Relaxed structures: WC

The amount of Mo in WC was varied, by putting it in place of one W atom in cells of 36, 16 and 8 atoms. In each cell the atoms and the lattice relaxed.

Mo substituting for W in WC (P-6m2), 5.56% Mo, relaxed in PBE (GPAW):
{"group": "R3m", "cell": {"a": 8.76, "c": 17.069}, "sites": [["C", "9b", 0.1106, 0.5553, 0.75], ["C", "9b", 0.1106, 0.5553, 0.5833], ["C", "9b", 0.111, 0.5555, 0.0833], ["C", "9b", 0.111, 0.5555, 0.2501], ["C", "9b", 0.1111, 0.5555, 0.9166], ["C", "9b", 0.1111, 0.2222, 0.75], ["Mo", "3a", 0, 0, 0], ["W", "3a", 0, 0, 0.1665], ["W", "3a", 0, 0, 0.3333], ["W", "3a", 0, 0, 0.5], ["W", "3a", 0, 0, 0.6667], ["W", "3a", 0, 0, 0.8335], ["W", "18c", 0.0001, 0.3334, 0.5], ["W", "18c", 0.0001, 0.3338, 0.6667]]}

Mo substituting for W in WC (P-6m2), 12.5% Mo, relaxed in PBE (GPAW):
{"group": "P-6m2", "cell": {"a": 5.839, "c": 5.688}, "sites": [["C", "2h", "1/3", "2/3", 0.2494], ["C", "6n", 0.334, 0.167, 0.2501], ["Mo", "1a", 0, 0, 0], ["W", "1b", 0, 0, 0.5], ["W", "3j", 0.5005, 0.0009, 0], ["W", "3k", 0.0003, 0.5002, 0.5]]}

Mo substituting for W in WC (P-6m2), 25% Mo, relaxed in PBE (GPAW):
8
Lattice="-2.9185 0 -2.8406 2.9185 0 -2.8406 0 -5.0556 -2.8406" pbc="T T T"
W 0 -5.051 -5.681
W -1.454 -2.529 -5.681
W 1.454 -2.529 -5.681
Mo 0 -0.002 -5.681
C -1.459 -4.21 -4.261
C 1.459 -4.21 -4.261
C 0 -1.688 -4.257
C 0 -1.688 -1.424
